HfTiGe2 (Pmmn)

The starting structure is that of TiSi (Pmm2), with Si replaced by Ge and half of the Ti replaced by Hf in one ordered arrangement.

Structure relaxed by PBE in the program GPAW. Also run on that structure: r2SCAN (VASP). Relaxed separately: the machine-learned potential PET-OMat-S.

Computing times, on virtual CPUs of a shared server
Method | k-points | One run
PBE (GPAW) | 9×5×7 | 2.4 min on 4 CPUs
r2SCAN (VASP) | 9×5×7 | not given
PET-OMat-S | n/a | under 1 s on 1 CPU
One run is the wall time to compute the 8-atom cell from scratch, at fixed geometry with those k-points, plus any analysis of its bands, orbitals and charges, which differs between methods.

A machine-learned potential finds that this structure, once disturbed, distorts and gains at least 119 meV per atom. The density of states is a broadened average over interpolated bands, and can be 20% or more from the value at the Fermi level itself.

Orthorhombic, Pmmn (No. 59, origin choice 1), with a = 3.819 Å, b = 7.553 Å, c = 4.899 Å
Ti 2b (1/2, 0, 0.300)
Ge 4e (0, 0.241, 0.269)
Hf 2a (0, 0, 0.795)

Formation energy (eV/atom): PBE gives −0.458, PET-OMat-S gives −0.479
Volume per atom (Å³): PBE gives 17.66, PET-OMat-S gives 17.58
Density of states within 0.4 eV of E_F (states/eV per atom): PBE gives 0.50, r2SCAN gives 0.43

It has no band gap in PBE, and the states at the Fermi level are mainly Ti d and Hf d.

At 0 K, PET-OMat-S finds it unstable against strain.